Relaxed structures: Cu2ZnGeS2Se2

One point defect at a time was put into Cu2ZnGeS2Se2: S vacancy; Ge vacancy. The perfect cell has 32 atoms. Its lattice was held, and the atoms relaxed.

Cu2ZnGeS2Se2 (Fmm2), relaxed in r2SCAN+rVV10:
{"group": "Fmm2", "cell": {"a": 7.585, "b": 7.695, "c": 10.869}, "sites": [["Cu", "8b", 0.25, 0.25, 0.4977], ["Ge", "4a", 0, 0, 0.2638], ["S", "8d", 0.2407, 0, 0.3895], ["Se", "8c", 0, 0.2471, 0.1329], ["Zn", "4a", 0, 0, 0.7693]]}

A neutral S vacancy in Cu2ZnGeS2Se2 (Fmm2), 32-atom cell, relaxed in r2SCAN:
31
Lattice="0 -7.7246 0 -7.6196 -3.8623 5.4598 -7.6196 -3.8623 -5.4598" pbc="T T T"
Se -7.535 -9.696 -4.03
Se -7.535 -5.753 -4.03
Zn -8.128 -7.725 -2.84
Ge -7.64 -11.587 -2.567
Ge -11.504 -7.725 -2.573
Zn -11.434 -11.587 -2.532
Ge -4.116 -7.725 -2.263
S -5.706 -3.862 -1.346
S -1.786 -3.862 -1.251
S -13.365 -11.587 -1.207
S -9.454 -11.587 -1.215
S -13.314 -7.725 -1.232
S -9.686 -7.725 -1.196
S -1.951 -7.725 -1.232
Cu -1.81 -5.801 -0.075
Cu -1.81 -1.924 -0.075
Cu -13.202 -13.519 -0.036
Cu -13.202 -9.655 -0.036
Cu -9.576 -9.675 -0.037
Cu -9.576 -5.774 -0.037
Cu -5.696 -10.141 0.289
Cu -5.696 -5.309 0.289
Se -7.648 -9.614 1.42
Se -7.648 -5.835 1.42
Se -3.716 -5.768 1.439
Se -3.716 -1.957 1.439
Se -11.388 -13.4 1.501
Se -11.388 -9.774 1.501
Zn -11.312 -7.725 2.734
Zn -7.689 -11.587 2.915
Ge -7.566 -7.725 2.88

A neutral S vacancy in Cu2ZnGeS2Se2 (Fmm2), 32-atom cell, relaxed in PBEsol:
31
Lattice="0 -7.6855 0 -7.5866 -3.8427 5.4104 -7.5866 -3.8427 -5.4104" pbc="T T T"
Se -7.494 -9.636 -4.022
Se -7.494 -5.735 -4.022
Zn -8.108 -7.685 -2.822
Ge -7.615 -11.528 -2.551
Ge -11.461 -7.685 -2.556
Zn -11.388 -11.528 -2.504
Ge -4.111 -7.685 -2.223
S -5.666 -3.843 -1.334
S -13.296 -11.528 -1.173
S -9.43 -11.528 -1.184
S -13.271 -7.685 -1.196
S -9.637 -7.685 -1.165
S -1.941 -7.685 -1.206
S -1.797 -3.843 -1.226
Cu -1.798 -5.768 -0.074
Cu -1.798 -1.917 -0.074
Cu -13.139 -13.452 -0.039
Cu -13.139 -9.604 -0.039
Cu -9.533 -9.622 -0.043
Cu -9.533 -5.749 -0.043
Cu -5.668 -10.105 0.301
Cu -5.668 -5.266 0.301
Se -7.622 -9.582 1.393
Se -7.622 -5.789 1.393
Se -3.691 -5.756 1.406
Se -3.691 -1.93 1.406
Se -11.336 -13.329 1.48
Se -11.336 -9.728 1.48
Zn -11.262 -7.685 2.711
Zn -7.65 -11.528 2.898
Ge -7.533 -7.685 2.854

A neutral S vacancy in Cu2ZnGeS2Se2 (Fmm2), 32-atom cell, relaxed in r2SCAN+rVV10:
31
Lattice="0 -7.6955 0 -7.5848 -3.8477 5.4347 -7.5848 -3.8477 -5.4347" pbc="T T T"
Se -7.496 -9.652 -4.009
Se -7.496 -5.739 -4.009
Zn -8.07 -7.696 -2.792
Ge -7.605 -11.543 -2.559
Ge -11.457 -7.696 -2.568
Zn -11.381 -11.543 -2.517
Ge -4.125 -7.696 -2.23
S -5.675 -3.848 -1.341
S -13.303 -11.543 -1.196
S -9.412 -11.543 -1.205
S -13.265 -7.696 -1.227
S -9.652 -7.696 -1.176
S -1.951 -7.695 -1.226
S -1.781 -3.848 -1.243
Cu -1.793 -5.78 -0.074
Cu -1.793 -1.916 -0.074
Cu -13.14 -13.473 -0.037
Cu -13.14 -9.614 -0.037
Cu -9.537 -9.64 -0.032
Cu -9.537 -5.751 -0.032
Cu -5.66 -10.067 0.258
Cu -5.66 -5.324 0.258
Se -7.608 -9.576 1.401
Se -7.608 -5.815 1.401
Se -3.693 -5.754 1.426
Se -3.693 -1.942 1.426
Se -11.341 -13.341 1.504
Se -11.341 -9.745 1.504
Zn -11.262 -7.695 2.724
Zn -7.662 -11.543 2.89
Ge -7.532 -7.695 2.864

A neutral Ge vacancy in Cu2ZnGeS2Se2 (Fmm2), 32-atom cell, relaxed in r2SCAN:
{"group": "Imm2", "cell": {"a": 7.725, "b": 15.239, "c": 10.92}, "sites": [["Cu", "8e", 0.2447, 0.3698, 0.005], ["Cu", "8e", 0.2479, 0.1139, 0.9959], ["Ge", "2a", 0, 0, 0.2382], ["Ge", "4d", 0, 0.25, 0.7369], ["S", "4d", 0, 0.1189, 0.1118], ["S", "4d", 0, 0.1303, 0.6136], ["S", "4d", 0, 0.3713, 0.612], ["S", "4d", 0, 0.3758, 0.109], ["Se", "4c", 0.2252, 0.5, 0.3543], ["Se", "4c", 0.2454, 0, 0.3724], ["Se", "8e", 0.2498, 0.2463, 0.8688], ["Zn", "2a", 0, 0, 0.7524], ["Zn", "2b", 0, 0.5, 0.7353], ["Zn", "4d", 0, 0.2538, 0.2228]]}

A neutral Ge vacancy in Cu2ZnGeS2Se2 (Fmm2), 32-atom cell, relaxed in PBEsol:
{"group": "Imm2", "cell": {"a": 7.685, "b": 15.173, "c": 10.821}, "sites": [["Cu", "8e", 0.2451, 0.1298, 0.9941], ["Cu", "8e", 0.2484, 0.3864, 0.0041], ["Ge", "2b", 0, 0.5, 0.7618], ["Ge", "4d", 0, 0.2495, 0.263], ["S", "4d", 0, 0.1226, 0.8892], ["S", "4d", 0, 0.1275, 0.3911], ["S", "4d", 0, 0.3707, 0.3877], ["S", "4d", 0, 0.3804, 0.8911], ["Se", "4c", 0.221, 0, 0.6478], ["Se", "4c", 0.2477, 0.5, 0.6253], ["Se", "8e", 0.2483, 0.2464, 0.629], ["Zn", "2a", 0, 0, 0.2656], ["Zn", "2b", 0, 0.5, 0.2479], ["Zn", "4d", 0, 0.2467, 0.7776]]}

A neutral Ge vacancy in Cu2ZnGeS2Se2 (Fmm2), 32-atom cell, relaxed in r2SCAN+rVV10:
{"group": "Imm2", "cell": {"a": 7.695, "b": 15.17, "c": 10.869}, "sites": [["Cu", "8e", 0.2442, 0.3701, 0.9943], ["Cu", "8e", 0.248, 0.1134, 0.0046], ["Ge", "2a", 0, 0, 0.7618], ["Ge", "4d", 0, 0.2502, 0.2629], ["S", "4d", 0, 0.1191, 0.889], ["S", "4d", 0, 0.1301, 0.3866], ["S", "4d", 0, 0.3715, 0.3889], ["S", "4d", 0, 0.3777, 0.8889], ["Se", "4c", 0.2229, 0.5, 0.6478], ["Se", "4c", 0.246, 0, 0.6272], ["Se", "8e", 0.2499, 0.2535, 0.6306], ["Zn", "2a", 0, 0, 0.248], ["Zn", "2b", 0, 0.5, 0.2651], ["Zn", "4d", 0, 0.254, 0.7772]]}
